Relaxed structures: CsK2Br3

The crystal structure of CsK2Br3 was changed from P-3m1 to I4/mmm or Immm. The composition was held, and the atoms and the lattice relaxed within each structure's symmetry.

CsK2Br3 (P-3m1), relaxed in mBEEF (VASP):
{"group": "P-3m1", "cell": {"a": 4.856, "c": 12.014}, "sites": [["Br", "1b", 0, 0, 0.5], ["Br", "2d", "1/3", "2/3", 0.8083], ["Cs", "1a", 0, 0, 0], ["K", "2d", "1/3", "2/3", 0.3457]]}

CsK2Br3 (P-3m1), relaxed in rev-vdW-DF2 (CP2K):
{"group": "P-3m1", "cell": {"a": 4.808, "c": 11.899}, "sites": [["Br", "1b", 0, 0, 0.5], ["Br", "2d", "1/3", "2/3", 0.8079], ["Cs", "1a", 0, 0, 0], ["K", "2d", "1/3", "2/3", 0.3459]]}

CsK2Br3 (I4/mmm), relaxed in rev-vdW-DF2 (CP2K):
{"group": "I4/mmm", "cell": {"a": 4.892, "c": 20.502}, "sites": [["Br", "2b", 0, 0, 0.5], ["Br", "4e", 0, 0, 0.1734], ["Cs", "2a", 0, 0, 0], ["K", "4e", 0, 0, 0.3323]]}

CsK2Br3 (Immm), relaxed in mBEEF (VASP):
{"group": "Immm", "cell": {"a": 4.843, "b": 6.981, "c": 14.676}, "sites": [["Br", "2d", 0, 0.5, 0], ["Br", "4j", 0, 0.5, 0.317], ["Cs", "2a", 0, 0, 0], ["K", "4i", 0, 0, 0.3348]]}

CsK2Br3 (Immm), relaxed in rev-vdW-DF2 (CP2K):
{"group": "Immm", "cell": {"a": 4.8, "b": 6.927, "c": 14.552}, "sites": [["Br", "2d", 0, 0.5, 0], ["Br", "4j", 0, 0.5, 0.3171], ["Cs", "2a", 0, 0, 0], ["K", "4i", 0, 0, 0.335]]}
